Relaxed structures: Si5GeSn4

Hydrostatic pressure was applied to Si5GeSn4. The atoms and the lattice relaxed at each pressure.

Si5GeSn4 (R3m), relaxed in LAK (VASP):
{"group": "R3m", "cell": {"a": 4.249, "c": 52.008}, "sites": [["Ge", "3a", 0, 0, 0.2983], ["Si", "3a", 0, 0, 0.1025], ["Si", "3a", 0, 0, 0.1477], ["Si", "3a", 0, 0, 0.3452], ["Si", "3a", 0, 0, 0.9053], ["Si", "3a", 0, 0, 0.9505], ["Sn", "3a", 0, 0, 0.4987], ["Sn", "3a", 0, 0, 0.5543], ["Sn", "3a", 0, 0, 0.6959], ["Sn", "3a", 0, 0, 0.7516]]}

Si5GeSn4 (R3m), relaxed in HSE06 (our DFT code):
{"group": "R3m", "cell": {"a": 4.187, "c": 51.181}, "sites": [["Ge", "3a", 0, 0, 0.7017], ["Si", "3a", 0, 0, 0.0493], ["Si", "3a", 0, 0, 0.0951], ["Si", "3a", 0, 0, 0.6546], ["Si", "3a", 0, 0, 0.852], ["Si", "3a", 0, 0, 0.8978], ["Sn", "3a", 0, 0, 0.2486], ["Sn", "3a", 0, 0, 0.3038], ["Sn", "3a", 0, 0, 0.4459], ["Sn", "3a", 0, 0, 0.5012]]}

Si5GeSn4 (R3m), relaxed in rev-vdW-DF2 (CP2K):
{"group": "R3m", "cell": {"a": 4.242, "c": 51.721}, "sites": [["Ge", "3a", 0, 0, 0.702], ["Si", "3a", 0, 0, 0.0493], ["Si", "3a", 0, 0, 0.0948], ["Si", "3a", 0, 0, 0.6548], ["Si", "3a", 0, 0, 0.8521], ["Si", "3a", 0, 0, 0.8976], ["Sn", "3a", 0, 0, 0.2485], ["Sn", "3a", 0, 0, 0.3041], ["Sn", "3a", 0, 0, 0.4457], ["Sn", "3a", 0, 0, 0.5012]]}

Si5GeSn4 (R3m), at 1 GPa, relaxed in r2SCAN (our DFT code):
{"group": "R3m", "cell": {"a": 4.172, "c": 50.989}, "sites": [["Ge", "3a", 0, 0, 0.2982], ["Si", "3a", 0, 0, 0.1022], ["Si", "3a", 0, 0, 0.148], ["Si", "3a", 0, 0, 0.3453], ["Si", "3a", 0, 0, 0.905], ["Si", "3a", 0, 0, 0.9509], ["Sn", "3a", 0, 0, 0.4989], ["Sn", "3a", 0, 0, 0.5541], ["Sn", "3a", 0, 0, 0.6961], ["Sn", "3a", 0, 0, 0.7513]]}

Si5GeSn4 (R3m), at 1 GPa, relaxed in PBEsol (our DFT code):
{"group": "R3m", "cell": {"a": 4.16, "c": 50.792}, "sites": [["Ge", "3a", 0, 0, 0.298], ["Si", "3a", 0, 0, 0.1022], ["Si", "3a", 0, 0, 0.1481], ["Si", "3a", 0, 0, 0.3452], ["Si", "3a", 0, 0, 0.9051], ["Si", "3a", 0, 0, 0.951], ["Sn", "3a", 0, 0, 0.499], ["Sn", "3a", 0, 0, 0.5542], ["Sn", "3a", 0, 0, 0.696], ["Sn", "3a", 0, 0, 0.7512]]}

Si5GeSn4 (R3m), at 1 GPa, relaxed in HSE06 (our DFT code):
{"group": "R3m", "cell": {"a": 4.167, "c": 50.941}, "sites": [["Ge", "3a", 0, 0, 0.7017], ["Si", "3a", 0, 0, 0.0492], ["Si", "3a", 0, 0, 0.0951], ["Si", "3a", 0, 0, 0.6546], ["Si", "3a", 0, 0, 0.852], ["Si", "3a", 0, 0, 0.8978], ["Sn", "3a", 0, 0, 0.2486], ["Sn", "3a", 0, 0, 0.3038], ["Sn", "3a", 0, 0, 0.446], ["Sn", "3a", 0, 0, 0.5011]]}

Si5GeSn4 (R3m), at 1 GPa, relaxed in rev-vdW-DF2 (CP2K):
{"group": "R3m", "cell": {"a": 4.218, "c": 51.429}, "sites": [["Ge", "3a", 0, 0, 0.702], ["Si", "3a", 0, 0, 0.0492], ["Si", "3a", 0, 0, 0.0948], ["Si", "3a", 0, 0, 0.6548], ["Si", "3a", 0, 0, 0.8521], ["Si", "3a", 0, 0, 0.8976], ["Sn", "3a", 0, 0, 0.2486], ["Sn", "3a", 0, 0, 0.304], ["Sn", "3a", 0, 0, 0.4457], ["Sn", "3a", 0, 0, 0.5011]]}

Si5GeSn4 (R3m), at 2 GPa, relaxed in r2SCAN (our DFT code):
{"group": "R3m", "cell": {"a": 4.152, "c": 50.762}, "sites": [["Ge", "3a", 0, 0, 0.2982], ["Si", "3a", 0, 0, 0.1022], ["Si", "3a", 0, 0, 0.148], ["Si", "3a", 0, 0, 0.3453], ["Si", "3a", 0, 0, 0.905], ["Si", "3a", 0, 0, 0.9509], ["Sn", "3a", 0, 0, 0.4989], ["Sn", "3a", 0, 0, 0.5541], ["Sn", "3a", 0, 0, 0.6961], ["Sn", "3a", 0, 0, 0.7513]]}

Si5GeSn4 (R3m), at 2 GPa, relaxed in PBEsol (our DFT code):
{"group": "R3m", "cell": {"a": 4.14, "c": 50.556}, "sites": [["Ge", "3a", 0, 0, 0.702], ["Si", "3a", 0, 0, 0.0489], ["Si", "3a", 0, 0, 0.0949], ["Si", "3a", 0, 0, 0.6548], ["Si", "3a", 0, 0, 0.8519], ["Si", "3a", 0, 0, 0.8978], ["Sn", "3a", 0, 0, 0.2488], ["Sn", "3a", 0, 0, 0.304], ["Sn", "3a", 0, 0, 0.4458], ["Sn", "3a", 0, 0, 0.501]]}

Si5GeSn4 (R3m), at 2 GPa, relaxed in HSE06 (our DFT code):
{"group": "R3m", "cell": {"a": 4.148, "c": 50.717}, "sites": [["Ge", "3a", 0, 0, 0.7018], ["Si", "3a", 0, 0, 0.0492], ["Si", "3a", 0, 0, 0.0951], ["Si", "3a", 0, 0, 0.6546], ["Si", "3a", 0, 0, 0.8519], ["Si", "3a", 0, 0, 0.8978], ["Sn", "3a", 0, 0, 0.2487], ["Sn", "3a", 0, 0, 0.3038], ["Sn", "3a", 0, 0, 0.446], ["Sn", "3a", 0, 0, 0.5011]]}

Si5GeSn4 (R3m), at 2 GPa, relaxed in rev-vdW-DF2 (CP2K):
{"group": "R3m", "cell": {"a": 4.195, "c": 51.161}, "sites": [["Ge", "3a", 0, 0, 0.702], ["Si", "3a", 0, 0, 0.0492], ["Si", "3a", 0, 0, 0.0949], ["Si", "3a", 0, 0, 0.6548], ["Si", "3a", 0, 0, 0.852], ["Si", "3a", 0, 0, 0.8977], ["Sn", "3a", 0, 0, 0.2486], ["Sn", "3a", 0, 0, 0.304], ["Sn", "3a", 0, 0, 0.4457], ["Sn", "3a", 0, 0, 0.5011]]}

Si5GeSn4 (R3m), at 4 GPa, relaxed in r2SCAN (our DFT code):
{"group": "R3m", "cell": {"a": 4.117, "c": 50.348}, "sites": [["Ge", "3a", 0, 0, 0.2982], ["Si", "3a", 0, 0, 0.1022], ["Si", "3a", 0, 0, 0.148], ["Si", "3a", 0, 0, 0.3452], ["Si", "3a", 0, 0, 0.905], ["Si", "3a", 0, 0, 0.951], ["Sn", "3a", 0, 0, 0.499], ["Sn", "3a", 0, 0, 0.5541], ["Sn", "3a", 0, 0, 0.6961], ["Sn", "3a", 0, 0, 0.7512]]}

Si5GeSn4 (R3m), at 4 GPa, relaxed in PBEsol (our DFT code):
{"group": "R3m", "cell": {"a": 4.104, "c": 50.126}, "sites": [["Ge", "3a", 0, 0, 0.2979], ["Si", "3a", 0, 0, 0.1022], ["Si", "3a", 0, 0, 0.1481], ["Si", "3a", 0, 0, 0.3452], ["Si", "3a", 0, 0, 0.9051], ["Si", "3a", 0, 0, 0.9511], ["Sn", "3a", 0, 0, 0.4991], ["Sn", "3a", 0, 0, 0.5541], ["Sn", "3a", 0, 0, 0.6961], ["Sn", "3a", 0, 0, 0.7511]]}

Si5GeSn4 (R3m), at 4 GPa, relaxed in LAK (VASP):
{"group": "R3m", "cell": {"a": 4.169, "c": 51.065}, "sites": [["Ge", "3a", 0, 0, 0.7018], ["Si", "3a", 0, 0, 0.0493], ["Si", "3a", 0, 0, 0.0947], ["Si", "3a", 0, 0, 0.6548], ["Si", "3a", 0, 0, 0.8522], ["Si", "3a", 0, 0, 0.8976], ["Sn", "3a", 0, 0, 0.2486], ["Sn", "3a", 0, 0, 0.304], ["Sn", "3a", 0, 0, 0.4458], ["Sn", "3a", 0, 0, 0.5012]]}

Si5GeSn4 (R3m), at 4 GPa, relaxed in HSE06 (our DFT code):
{"group": "R3m", "cell": {"a": 4.113, "c": 50.308}, "sites": [["Ge", "3a", 0, 0, 0.2982], ["Si", "3a", 0, 0, 0.1022], ["Si", "3a", 0, 0, 0.1481], ["Si", "3a", 0, 0, 0.3454], ["Si", "3a", 0, 0, 0.9049], ["Si", "3a", 0, 0, 0.9509], ["Sn", "3a", 0, 0, 0.499], ["Sn", "3a", 0, 0, 0.554], ["Sn", "3a", 0, 0, 0.6962], ["Sn", "3a", 0, 0, 0.7513]]}

Si5GeSn4 (R3m), at 4 GPa, relaxed in rev-vdW-DF2 (CP2K):
{"group": "R3m", "cell": {"a": 4.155, "c": 50.68}, "sites": [["Ge", "3a", 0, 0, 0.2979], ["Si", "3a", 0, 0, 0.1023], ["Si", "3a", 0, 0, 0.148], ["Si", "3a", 0, 0, 0.3452], ["Si", "3a", 0, 0, 0.9051], ["Si", "3a", 0, 0, 0.9509], ["Sn", "3a", 0, 0, 0.499], ["Sn", "3a", 0, 0, 0.5542], ["Sn", "3a", 0, 0, 0.696], ["Sn", "3a", 0, 0, 0.7513]]}
